Relaxed structures: SrIn2SnO6

In SrIn2SnO6, a fraction x of the In atoms was replaced by Al. Every composition used one cell of 10 atoms with 2 of these sites, and the atoms and the lattice relaxed.

SrIn2SnO6 (R3), relaxed in HSE06 (our DFT code):
{"group": "R3", "cell": {"a": 5.604, "c": 14.905}, "sites": [["In", "3a", 0, 0, 0.2703], ["In", "3a", 0, 0, 0.7789], ["O", "9b", 0.0124, 0.3397, 0.5378], ["O", "9b", 0.0358, 0.6128, 0.0478], ["Sn", "3a", 0, 0, 0.4766], ["Sr", "3a", 0, 0, 0.0009]]}

SrIn2SnO6 (R3), relaxed in r2SCAN50 (VASP):
{"group": "R3", "cell": {"a": 5.547, "c": 14.727}, "sites": [["In", "3a", 0, 0, 0.2706], ["In", "3a", 0, 0, 0.7793], ["O", "9b", 0.0108, 0.3385, 0.5373], ["O", "9b", 0.0355, 0.6095, 0.0477], ["Sn", "3a", 0, 0, 0.4768], ["Sr", "3a", 0, 0, 0.0018]]}

SrAlInSnO6 (R3), relaxed in PBEsol (our DFT code):
{"group": "R3", "cell": {"a": 5.364, "c": 14.656}, "sites": [["Al", "3a", 0, 0, 0.2192], ["In", "3a", 0, 0, 0.7294], ["O", "9b", 0.0388, 0.3657, 0.7998], ["O", "9b", 0.1005, 0.7626, 0.2848], ["Sn", "3a", 0, 0, 0.5227], ["Sr", "3a", 0, 0, 0.9912]]}

SrAlInSnO6 (R3), relaxed in r2SCAN50 (VASP):
{"group": "R3", "cell": {"a": 5.291, "c": 14.512}, "sites": [["Al", "3a", 0, 0, 0.7805], ["In", "3a", 0, 0, 0.2712], ["O", "9b", 0.0055, 0.5672, 0.0488], ["O", "9b", 0.0061, 0.3053, 0.8663], ["Sn", "3a", 0, 0, 0.4774], ["Sr", "3a", 0, 0, 0.0091]]}

SrAl2SnO6 (R3), relaxed in HSE06 (our DFT code):
{"group": "R3", "cell": {"a": 5.215, "c": 13.532}, "sites": [["Al", "3a", 0, 0, 0.2767], ["Al", "3a", 0, 0, 0.777], ["O", "9b", 0.0138, 0.5569, 0.0407], ["O", "9b", 0.0465, 0.3367, 0.8675], ["Sn", "3a", 0, 0, 0.4859], ["Sr", "3a", 0, 0, 0.0195]]}

SrAl2SnO6 (R3), relaxed in PBEsol (our DFT code):
{"group": "R3", "cell": {"a": 5.228, "c": 13.504}, "sites": [["Al", "3a", 0, 0, 0.2771], ["Al", "3a", 0, 0, 0.7772], ["O", "9b", 0.0132, 0.5568, 0.0399], ["O", "9b", 0.0495, 0.3354, 0.8674], ["Sn", "3a", 0, 0, 0.487], ["Sr", "3a", 0, 0, 0.0205]]}

SrAl2SnO6 (R3), relaxed in r2SCAN (our DFT code):
{"group": "R3", "cell": {"a": 5.227, "c": 13.523}, "sites": [["Al", "3a", 0, 0, 0.2232], ["Al", "3a", 0, 0, 0.7231], ["O", "9b", 0.0033, 0.382, 0.466], ["O", "9b", 0.1243, 0.7776, 0.293], ["Sn", "3a", 0, 0, 0.5135], ["Sr", "3a", 0, 0, 0.9798]]}
